Magnetic moments of Ho2FeSi3 (P63/mmc)

The starting structure is that of Dy2RhSi3 (P63/mmc), with Dy replaced by Ho, and Rh replaced by Fe.

Method
VASP relaxed the atoms and the lattice in PBE, with PBE PAW potentials (Si, Fe_pv, Ho_3), a 520 eV cutoff, Gaussian smearing of 0.1 eV and 4×4×4 k-points along the computed cell's own vectors. The spins are collinear and spin–orbit coupling is left out, so no moment has an orbital part. An atom's moment is the part within a sphere round it, so the atoms' moments needn't add up to the cell's. In a test, such moments on V to Ni lay typically 0.2 to 0.4 μB from measured ordered moments. In a test, a search of spin orders like the one below ended with antiparallel spins for three in four known antiferromagnets, and with parallel ones for seven in eight ferromagnets.

Computing times, on virtual CPUs of a shared Intel Xeon server
Method | k-points | Work | Runs | Total CPU time
PBE (VASP) | 4×4×4 | 1 cell of 24 atoms, relaxed | 7 | 3.3 h
A total includes any relaxation, mostly from another method's geometry, and further runs for band edges, spin states, other properties or references, whose cells and meshes can differ.

The 4f electrons of Ho are frozen in the core, as in Ho³⁺, so no computed moment includes theirs. By Hund's rules the free ion has 10 μB, from spin and orbit together, and a crystal's field can lower that. The PBE formation energy is against the pure elements, each relaxed by the same method, and has no fitted corrections. In a test on known compounds, such values lay typically 0.05 eV per atom from measured enthalpies, and over 0.18 in one case of ten. It doesn't show whether the crystal is stable against other compounds.

Structure
The crystal is hexagonal (P63/mmc). Its 24-atom cell in fractional coordinates:
a, b, c = 8.04, 8.04, 7.826 Å; α, β, γ = 90°, 90°, 120°
Si 0.829 0.6579 0.9976
Si 0.3421 0.171 0.9976
Si 0.829 0.171 0.9976
Si 0.171 0.3421 0.0024
Si 0.6579 0.829 0.0024
Si 0.171 0.829 0.0024
Si 0.171 0.3421 0.4976
Si 0.6579 0.829 0.4976
Si 0.171 0.829 0.4976
Si 0.829 0.6579 0.5024
Si 0.3421 0.171 0.5024
Si 0.829 0.171 0.5024
Fe 0.6667 0.3333 0.9678
Fe 0.3333 0.6667 0.0322
Fe 0.3333 0.6667 0.4678
Fe 0.6667 0.3333 0.5322
Ho 0 0 0.75
Ho 0 0 0.25
Ho 0.4932 0.9864 0.75
Ho 0.0136 0.5068 0.75
Ho 0.4932 0.5068 0.75
Ho 0.5068 0.0136 0.25
Ho 0.9864 0.4932 0.25
Ho 0.5068 0.4932 0.25

Spin moments in μB, without the 4f electrons of Ho, in the same order of atoms:
PBE: 0.00 0.00 0.00 0.00 0.00 0.00 0.00 0.00 0.00 0.00 0.00 0.00 1.50 −1.50 1.50 −1.50 0.00 0.00 0.00 0.00 0.00 0.00 0.00 0.00

Results
Property | Method and value
Net spin moment of the 24-atom cell, without the 4f electrons of Ho | PBE gives 0.00 μB
Formation energy | PBE gives −0.676 eV/atom
Volume | PBE gives 18.25 Å³ per atom

In PBE the state given has antiparallel spins that cancel, and no gap or one of under 0.1 eV. Its spins started with sizes of 3 μB on Fe. The crystal was first relaxed from a start with parallel spins, and two other patterns of signs were then tried at that geometry. The lower lay 36 meV per atom of Fe below the first state, so it was relaxed in its turn and is the one given. The first had parallel spins, with a net moment of 4.69 μB for this cell. An order that wasn't tried may lie lower. The relaxation kept the symmetry of the atoms and their starting spins. Any distortions of under 0.02 Å were then averaged out.